Relaxed structures: Ba4PtPd2

One point defect at a time was put into Ba4PtPd2: Pd vacancy; Pt vacancy; Pd-on-Pt antisite. The perfect cell has 28 atoms. Its lattice was held, and the atoms relaxed.

Ba4PtPd2 (I-42d), relaxed in r2SCAN:
{"group": "I-42d", "cell": {"a": 9.761, "c": 9.757}, "sites": [["Ba", "16e", 0.0606, 0.1892, 0.3106], ["Pd", "8d", 0.1231, 0.25, 0.625], ["Pt", "4a", 0, 0, 0]]}

Ba4PtPd2 (I-42d), relaxed in PBEsol:
{"group": "I-42d", "cell": {"a": 9.558, "c": 9.55}, "sites": [["Ba", "16e", 0.0626, 0.1872, 0.3089], ["Pd", "8d", 0.1234, 0.25, 0.625], ["Pt", "4a", 0, 0, 0]]}

A neutral Pd vacancy in Ba4PtPd2 (I-42d), 28-atom cell, relaxed in r2SCAN:
27
Lattice="0 0 -9.7575 0 9.761 0 9.761 0 0" pbc="T T T"
Pt 0.071 0.034 -9.737
Ba 6.836 0.553 -9.199
Ba 3.075 9.139 -9.207
Pd 6.075 7.321 -8.538
Ba 6.836 4.328 -7.877
Ba 3.075 5.503 -7.868
Pt 0.071 4.846 -7.339
Ba 0.483 1.808 -6.694
Ba 9.204 7.877 -6.722
Pd 7.247 1.213 -6.134
Pd 2.47 8.593 -6.15
Ba 5.483 7.89 -5.481
Ba 4.255 1.795 -5.426
Pt 4.852 4.824 -4.927
Ba 7.882 4.288 -4.252
Ba 1.834 5.464 -4.268
Pd 1.207 2.44 -3.659
Pd 8.548 7.321 -3.659
Ba 7.882 0.593 -3.066
Ba 1.834 9.177 -3.05
Pt 4.852 0.057 -2.391
Ba 4.255 3.085 -1.892
Ba 5.483 6.752 -1.838
Pd 7.247 3.667 -1.185
Pd 2.47 6.049 -1.169
Ba 0.483 3.072 -0.625
Ba 9.204 6.764 -0.596

A neutral Pd vacancy in Ba4PtPd2 (I-42d), 28-atom cell, relaxed in PBEsol:
27
Lattice="0 0 -9.5499 0 9.5576 0 9.5576 0 0" pbc="T T T"
Pt 0.076 0.04 -9.533
Ba 6.682 0.558 -9.024
Ba 3.034 8.935 -9.028
Pd 5.951 7.168 -8.356
Ba 6.682 4.221 -7.689
Ba 3.034 5.401 -7.684
Pt 0.076 4.739 -7.179
Ba 0.483 1.746 -6.565
Ba 8.99 7.726 -6.598
Pd 7.088 1.188 -6.008
Pd 2.417 8.395 -6.025
Ba 4.142 1.737 -5.299
Ba 5.389 7.739 -5.344
Pt 4.753 4.718 -4.807
Ba 7.74 4.176 -4.174
Ba 1.777 5.371 -4.189
Pd 1.187 2.389 -3.581
Pd 8.369 7.168 -3.581
Ba 7.74 0.603 -2.988
Ba 1.777 8.965 -2.974
Pt 4.753 0.061 -2.355
Ba 4.142 3.042 -1.863
Ba 5.389 6.598 -1.818
Pd 7.088 3.591 -1.155
Pd 2.417 5.941 -1.138
Ba 0.483 3.033 -0.597
Ba 8.99 6.61 -0.564

A neutral Pt vacancy in Ba4PtPd2 (I-42d), 28-atom cell, relaxed in r2SCAN:
{"group": "P-4", "cell": {"a": 9.761, "c": 9.757}, "sites": [["Ba", "4h", 0.0654, 0.8054, 0.675], ["Ba", "4h", 0.0662, 0.6824, 0.055], ["Ba", "4h", 0.19, 0.4437, 0.4355], ["Ba", "4h", 0.3107, 0.4405, 0.8095], ["Pd", "4h", 0.1208, 0.7537, 0.3648], ["Pd", "4h", 0.244, 0.3701, 0.1224], ["Pt", "1d", 0.5, 0.5, 0.5], ["Pt", "2g", 0, 0.5, 0.7522]]}

A neutral Pt vacancy in Ba4PtPd2 (I-42d), 28-atom cell, relaxed in PBEsol:
{"group": "P-4", "cell": {"a": 9.558, "c": 9.55}, "sites": [["Ba", "4h", 0.0678, 0.8071, 0.6756], ["Ba", "4h", 0.0682, 0.6815, 0.0528], ["Ba", "4h", 0.1878, 0.4424, 0.4376], ["Ba", "4h", 0.3129, 0.4392, 0.8079], ["Pd", "4h", 0.1213, 0.7544, 0.3639], ["Pd", "4h", 0.2433, 0.3715, 0.1226], ["Pt", "1d", 0.5, 0.5, 0.5], ["Pt", "2g", 0, 0.5, 0.7521]]}

A neutral Pd-on-Pt antisite in Ba4PtPd2 (I-42d), 28-atom cell, relaxed in r2SCAN:
{"group": "P-4", "cell": {"a": 9.761, "c": 9.757}, "sites": [["Ba", "4h", 0.0617, 0.8096, 0.6867], ["Ba", "4h", 0.062, 0.6865, 0.06], ["Ba", "4h", 0.1896, 0.4403, 0.4389], ["Ba", "4h", 0.3109, 0.4393, 0.8104], ["Pd", "1a", 0, 0, 0], ["Pd", "4h", 0.1227, 0.7504, 0.373], ["Pd", "4h", 0.2493, 0.3751, 0.1246], ["Pt", "1d", 0.5, 0.5, 0.5], ["Pt", "2g", 0, 0.5, 0.7508]]}

A neutral Pd-on-Pt antisite in Ba4PtPd2 (I-42d), 28-atom cell, relaxed in PBEsol:
{"group": "P-4", "cell": {"a": 9.558, "c": 9.55}, "sites": [["Ba", "4h", 0.0638, 0.8116, 0.6883], ["Ba", "4h", 0.0639, 0.6848, 0.058], ["Ba", "4h", 0.1875, 0.4385, 0.4407], ["Ba", "4h", 0.3129, 0.4374, 0.8088], ["Pd", "1a", 0, 0, 0], ["Pd", "4h", 0.123, 0.7506, 0.3728], ["Pd", "4h", 0.2491, 0.375, 0.1247], ["Pt", "1d", 0.5, 0.5, 0.5], ["Pt", "2g", 0, 0.5, 0.7505]]}
